Relaxed structures: TlVO3

In TlVO3, every V atom was replaced by Nb, Ta or Bi. Each began in the structure of TlVO3, and the atoms and the lattice relaxed within its symmetry.

TlVO3 (Pbcm), relaxed in PBEsol:
{"group": "Pbcm", "cell": {"a": 5.17, "b": 10.953, "c": 5.76}, "sites": [["O", "4c", 0.4225, 0.25, 0], ["O", "4d", 0.1469, 0.6573, 0.25], ["O", "4d", 0.4152, 0.0273, 0.25], ["Tl", "4d", 0.0674, 0.0952, 0.75], ["V", "4d", 0.4662, 0.6659, 0.25]]}

TlTaO3 (Pbcm), unstable to distortion according to a learned potential, relaxed in PBEsol (doubtful):
{"group": "Pbcm", "cell": {"a": 6.175, "b": 10.019, "c": 5.717}, "sites": [["O", "4c", 0.3989, 0.25, 0], ["O", "4d", 0.1964, 0.6372, 0.25], ["O", "4d", 0.3882, 0.5209, 0.75], ["Ta", "4d", 0.4905, 0.6438, 0.25], ["Tl", "4d", 0.0089, 0.6167, 0.75]]}

TlBiO3 (Pbcm), held on the lattice of TlVO3, relaxed in PBEsol:
{"group": "Pbcm", "cell": {"a": 5.17, "b": 10.951, "c": 5.76}, "sites": [["Bi", "4d", 0.4272, 0.1106, 0.25], ["O", "4c", 0.227, 0.25, 0], ["O", "4d", 0.1695, 0.6289, 0.25], ["O", "4d", 0.4196, 0.5953, 0.75], ["Tl", "4d", 0.0555, 0.6726, 0.75]]}
